Crystal record: NbNi (P-6m2)

This crystal was modelled from NbCu (P-6m2; itself made from MoRu by substitution) by replacing Cu by Ni.

Structure relaxed by PBEsol in the program VASP. Relaxed separately: the machine-learned potential SevenNet-0.

Computing times, on virtual CPUs of a shared server
Method | k-points | One run
PBEsol (VASP) | 16×16×8 | not given
r2SCAN (GPAW) | 16×16×8 | 2.2 min on 2 CPUs
SevenNet-0 | n/a | under 1 s on 1 CPU
One run is the wall time to compute the 2-atom cell from scratch, at fixed geometry with those k-points, plus any analysis of its bands, orbitals and charges, which differs between methods.

A machine-learned potential finds that this structure, once disturbed, distorts and gains at least 183 meV per atom. The density of states is a broadened average over interpolated bands, and can be 20% or more from the value at the Fermi level itself. The properties listed below are for a state with no moment on Ni. The Fermi velocity is from interpolated bands, which at times puts it 10 to 20% too low.

The crystal is hexagonal, P-6m2 (No. 187), with a = 2.763 Å, c = 4.261 Å. Its sites are Ni 1d (1/3, 2/3, 1/2); Nb 1e (2/3, 1/3, 0).

Method | Formation energy (eV/atom) | Volume per atom (Å³) | Density of states at E_F (states/eV per atom) | Mean Fermi velocity (10⁵ m/s)
PBEsol | 0.064 | 14.08 | 0.83 | 4.1
SevenNet-0 | 0.074 | 14.71 | n/a | n/a

It has no band gap in PBEsol, and the states at the Fermi level are mainly Ni d and Nb d.

At 0 K, SevenNet-0 finds it unstable against strain. In PBEsol it is unstable against its elements.